Crystal record: C30H15ClN9 (P1)

C30H15ClN9 was built from C30H15IN9 (P1) by replacing I by Cl.

Structure relaxed by r2SCAN+D3(BJ) in our DFT code. Also run on that structure: the hybrid HSE06+D3(BJ) (VASP).

Computing times, on virtual CPUs of a shared AMD EPYC server
Method | k-points | One run
r2SCAN+D3(BJ) (our DFT code) | 3×3×2 | 4.6 min on 6 CPUs
r2SCAN+D4 (our DFT code) | 3×3×2 | 1.7 min on 4 CPUs
SCAN+rVV10 (VASP) | 3×3×2 | not given
HSE06+D3(BJ) (our DFT code) | 2×2×2 | 3.3 min on 8 CPUs
HSE06+D3(BJ) (VASP) | 2×2×2 | not given
One run is the wall time to compute the 55-atom cell from scratch, at fixed geometry with those k-points, plus any analysis of its bands, orbitals and charges, which differs between methods. Semilocal runs correct the energies, forces and stresses of HSE06+D3(BJ) (our DFT code) and HSE06+D3(BJ) (VASP) for a coarse k-mesh, and a single run's time leaves them out.

The formation energy's elemental references include diamond-cubic C. The HSE06+D3(BJ) k-mesh is coarse, which can put its gap about 0.05 eV off. The spins were started parallel, and another order may lie lower.

The crystal is triclinic (P1). Its primitive cell in POSCAR format:
C30H15ClN9
1.0
7.0826 0.1324 0.0673
2.7499 6.9814 0.0539
1.7163 2.3572 13.0803
H C N Cl
15 30 9 1
Direct
0.1654 0.1982 0.8304
0.7664 0.9293 0.9478
0.6971 0.2356 0.0134
0.3664 0.5145 0.9807
0.0787 0.658 0.9022
0.025 0.5476 0.8098
0.9436 0.4949 0.9415
0.8512 0.4439 0.5775
0.7852 0.6862 0.4216
0.7885 0.0238 0.4207
0.7218 0.2664 0.2647
0.3316 0.7956 0.5077
0.2598 0.0294 0.3481
0.27 0.359 0.3632
0.1975 0.5929 0.204
0.2889 0.1992 0.8694
0.4721 0.042 0.8827
0.6221 0.0507 0.9361
0.5847 0.2212 0.9723
0.402 0.3773 0.9555
0.0623 0.5276 0.8884
0.9046 0.1183 0.6926
0.8692 0.0724 0.6023
0.8278 0.213 0.5116
0.8247 0.4048 0.509
0.7873 0.5412 0.4214
0.7499 0.496 0.3299
0.7096 0.6357 0.2392
0.7017 0.8282 0.2329
0.8805 0.8789 0.6085
0.7896 0.1679 0.4202
0.752 0.3042 0.3327
0.6741 0.5919 0.1481
0.3834 0.4759 0.6294
0.3453 0.4244 0.5411
0.3043 0.5587 0.4486
0.3014 0.7521 0.4415
0.2607 0.8834 0.3522
0.2204 0.8311 0.2636
0.1727 0.9675 0.1716
0.1618 0.1615 0.1623
0.3472 0.2331 0.5503
0.2662 0.5058 0.3596
0.2256 0.6372 0.2704
0.1275 0.9165 0.0853
0.2585 0.3624 0.9055
0.9317 0.1586 0.7667
0.6922 0.9881 0.2264
0.8929 0.7182 0.6154
0.6429 0.557 0.0733
0.4162 0.5192 0.7012
0.1512 0.3222 0.1542
0.3497 0.0756 0.5564
0.09 0.8718 0.015
0.5109 0.8423 0.8288

Band gap (eV): r2SCAN+D3(BJ) gives 0.14, HSE06+D3(BJ) gives 0.46
Formation energy (eV/atom): r2SCAN+D3(BJ) gives 0.145
Spin moment per atom (μB): r2SCAN+D3(BJ) gives 0.02, HSE06+D3(BJ) gives 0.02
Volume per atom (Å³): r2SCAN+D3(BJ) gives 11.65

The r2SCAN+D3(BJ) gap is so narrow that the bands may be crossed or inverted. The hybrid B1WC in the program VASP has no result, as it ends with partly filled bands, in which exact exchange at long range can trap a run.

In r2SCAN+D3(BJ) it is unstable against its elements.